Relaxed structures: Pb3ZrTi2O9

In Pb3ZrTi2O9, one Pb atom in 6 (site 3 of 3) was replaced by In, Au or Bi. All runs used one cell of 30 atoms, in which the atoms and the lattice relaxed.

In substituting for Pb (site 3 of 3) in Pb3ZrTi2O9 (P4mm), 1 in 6, spin-polarized, relaxed in PBE:
{"group": "I4mm", "cell": {"a": 5.51, "c": 28.551}, "sites": [["In", "2a", 0, 0, 0.6402], ["O", "4b", 0, 0.5, 0.0006], ["O", "4b", 0, 0.5, 0.1748], ["O", "4b", 0, 0.5, 0.337], ["O", "8c", 0.2481, 0.2481, 0.5927], ["O", "8c", 0.2489, 0.2489, 0.2529], ["O", "8c", 0.25, 0.25, 0.4145], ["Pb", "2a", 0, 0, 0.1493], ["Pb", "2a", 0, 0, 0.3077], ["Pb", "2a", 0, 0, 0.4686], ["Pb", "2a", 0, 0, 0.807], ["Pb", "2a", 0, 0, 0.9687], ["Ti", "4b", 0, 0.5, 0.2359], ["Ti", "4b", 0, 0.5, 0.3979], ["Zr", "4b", 0, 0.5, 0.0678]]}

Au substituting for Pb (site 3 of 3) in Pb3ZrTi2O9 (P4mm), 1 in 6, spin-polarized, relaxed in PBE:
30
Lattice="3.8557 3.8624 -0.1341 3.8558 -3.8625 0.1337 0.0007 4.3586 -15.0924" pbc="T T T"
O 5.504 6.141 -15.152
O 2.177 6.168 -15.152
Pb 3.846 4.312 -14.087
Pb 3.838 0.3 -13.99
O 3.842 6.229 -12.611
O 1.917 4.298 -12.508
O 5.766 4.298 -12.516
O 3.842 2.371 -12.377
Ti 1.936 2.385 -11.934
Ti 5.747 2.382 -11.934
O 1.894 2.443 -10.188
O 5.789 2.447 -10.189
Pb 3.84 4.383 -9.413
Pb 3.839 0.551 -9.279
O 3.84 -1.345 -7.719
O 1.917 0.595 -7.72
O 5.763 0.595 -7.72
O 3.84 2.548 -7.623
Ti 1.874 2.539 -7.274
Ti 5.805 2.539 -7.273
O 1.669 2.626 -5.52
O 6.011 2.625 -5.518
Pb 3.836 3.598 -4.37
Au 3.84 -0.689 -4.145
O 3.842 1.997 -2.781
O 2.296 -0.304 -2.654
O 5.393 -0.304 -2.667
O 3.843 -2.712 -2.041
Zr 1.958 1.673 -1.959
Zr 5.726 1.671 -1.959

Bi substituting for Pb (site 3 of 3) in Pb3ZrTi2O9 (P4mm), 1 in 6, spin-polarized, relaxed in PBE:
30
Lattice="4.0015 4.0204 -0.0255 4.0015 -4.0204 0.0255 0 4.1031 -12.7253" pbc="T T T"
O 2.043 2.085 -12.565
O 5.947 2.085 -12.565
Pb 3.995 0.068 -11.954
Pb 3.995 4.042 -12
O 3.995 2.09 -10.461
O 1.994 4.098 -10.486
O 5.996 4.098 -10.486
O 3.995 6.109 -10.514
Ti 1.988 2.076 -10.204
Ti 6.002 2.076 -10.204
O 1.98 2.111 -8.39
O 6.01 2.111 -8.39
Pb 3.995 0.006 -7.963
Pb 3.995 4.035 -8.02
O 1.976 0.094 -6.383
O 6.015 0.094 -6.383
O 3.995 2.082 -6.367
O 3.995 -1.903 -6.326
Ti 2 2.037 -6.191
Ti 5.99 2.037 -6.191
O 1.969 2.19 -4.328
O 6.021 2.19 -4.328
Pb 3.995 3.829 -4.166
Bi 3.995 -0.458 -3.863
O 3.995 -2.181 -2.403
O 2.405 0.026 -2.248
O 5.585 0.026 -2.248
O 3.995 2.49 -2.167
Zr 2.042 1.999 -1.811
Zr 5.948 1.999 -1.811
